Relaxed structures: Ti3Ga

One point defect at a time was put into Ti3Ga: Ti vacancy; Ga vacancy. The perfect cell has 24 atoms. Its lattice was held, and the atoms relaxed.

Ti3Ga (P63/mmc), relaxed in r2SCAN+D3(BJ):
{"group": "P6_3/mmc", "cell": {"a": 5.642, "c": 4.588}, "sites": [["Ga", "2d", "1/3", "2/3", 0.75], ["Ti", "6h", 0.1704, 0.3407, 0.25]]}

A neutral Ti vacancy in Ti3Ga (P63/mmc), 24-atom cell, relaxed in r2SCAN:
23
Lattice="-2.8424 -4.6166 4.9232 -2.8424 -4.6166 -4.9232 5.6848 -4.6166 0" pbc="T T T"
Ti 1.385 -8.074 -4.113
Ti -2.988 -5.756 -3.156
Ga -0.068 -5.771 -3.243
Ti 0.05 -8.142 -1.67
Ga 2.86 -8.036 -1.673
Ti -0.021 -3.479 -1.684
Ga -2.806 -8.123 -1.64
Ti 4.257 -5.743 -0.899
Ti -1.438 -10.399 -0.775
Ti -1.604 -5.785 -0.757
Ti 1.417 -5.8 -0.847
Ti 1.523 -8.158 0.781
Ti -4.213 -8.016 0.792
Ti -1.413 -3.462 0.816
Ti -1.431 -8.084 0.857
Ti 1.448 -3.446 0.86
Ti -0.048 -10.376 1.633
Ga 2.823 -5.776 1.576
Ga -2.796 -5.765 1.691
Ti 0.064 -5.798 1.686
Ti 2.928 -8 3.214
Ga 0.018 -8.079 3.272
Ti -1.4 -5.742 4.119

A neutral Ti vacancy in Ti3Ga (P63/mmc), 24-atom cell, relaxed in PBEsol:
23
Lattice="-2.8117 -4.5908 4.8701 -2.8117 -4.5908 -4.8701 5.6235 -4.5908 0" pbc="T T T"
Ti 1.381 -8.025 -4.064
Ga -0.073 -5.738 -3.205
Ti -2.951 -5.727 -3.114
Ga 2.83 -7.988 -1.654
Ti -0.015 -3.456 -1.663
Ga -2.776 -8.08 -1.624
Ti 0.047 -8.099 -1.645
Ti 4.215 -5.71 -0.877
Ti -1.415 -10.346 -0.771
Ti -1.591 -5.75 -0.757
Ti 1.391 -5.767 -0.838
Ti 1.502 -8.108 0.776
Ti -4.175 -7.968 0.782
Ti -1.413 -8.043 0.836
Ti -1.39 -3.443 0.802
Ti 1.433 -3.43 0.844
Ti -0.04 -10.312 1.611
Ga 2.794 -5.744 1.563
Ti 0.056 -5.767 1.658
Ga -2.768 -5.733 1.669
Ga 0.018 -8.034 3.236
Ti 2.891 -7.96 3.181
Ti -1.391 -5.71 4.085

A neutral Ti vacancy in Ti3Ga (P63/mmc), 24-atom cell, relaxed in r2SCAN+D3(BJ):
23
Lattice="-2.8211 -4.5877 4.8863 -2.8211 -4.5877 -4.8863 5.6422 -4.5877 0" pbc="T T T"
Ti 1.377 -8.023 -4.082
Ga -0.072 -5.735 -3.216
Ti -2.969 -5.719 -3.12
Ti 0.056 -8.103 -1.658
Ga 2.841 -7.986 -1.661
Ti -0.019 -3.457 -1.673
Ga -2.784 -8.071 -1.63
Ti 4.225 -5.709 -0.889
Ti -1.425 -10.335 -0.769
Ti -1.603 -5.75 -0.755
Ti 1.402 -5.765 -0.84
Ti 1.513 -8.114 0.771
Ti -4.178 -7.954 0.78
Ti -1.419 -8.034 0.849
Ti -1.4 -3.441 0.808
Ti 1.439 -3.425 0.852
Ti -0.047 -10.309 1.619
Ga 2.8 -5.742 1.566
Ti 0.061 -5.761 1.672
Ga -2.777 -5.727 1.678
Ga 0.019 -8.028 3.246
Ti 2.909 -7.943 3.19
Ti -1.393 -5.704 4.092

A neutral Ga vacancy in Ti3Ga (P63/mmc), 24-atom cell, spin-polarized, relaxed in r2SCAN:
{"group": "R32", "cell": {"a": 9.846, "c": 13.85}, "sites": [["Ga", "6c", 0, 0, 0.3345], ["Ga", "9e", 0, 0.6654, 0.5], ["Ti", "9d", 0, 0.503, 0], ["Ti", "9e", 0, 0.1636, 0.5], ["Ti", "18f", 0.0002, 0.5047, 0.3332], ["Ti", "18f", 0.0004, 0.1634, 0.8296]]}

A neutral Ga vacancy in Ti3Ga (P63/mmc), 24-atom cell, spin-polarized, relaxed in PBEsol (doubtful):
{"group": "R32", "cell": {"a": 9.74, "c": 13.772}, "sites": [["Ga", "6c", 0, 0, 0.334], ["Ga", "9e", 0, 0.6652, 0.5], ["Ti", "9d", 0, 0.5046, 0], ["Ti", "9e", 0, 0.1651, 0.5], ["Ti", "18f", 0.0001, 0.164, 0.8318], ["Ti", "18f", 0.0018, 0.504, 0.333]]}

A neutral Ga vacancy in Ti3Ga (P63/mmc), 24-atom cell, spin-polarized, relaxed in r2SCAN+D3(BJ):
{"group": "R32", "cell": {"a": 9.773, "c": 13.763}, "sites": [["Ga", "6c", 0, 0, 0.3345], ["Ga", "9e", 0, 0.6655, 0.5], ["Ti", "9d", 0, 0.5032, 0], ["Ti", "9e", 0, 0.1638, 0.5], ["Ti", "18f", 0.0003, 0.163, 0.8301], ["Ti", "18f", 0.0004, 0.5047, 0.6666]]}
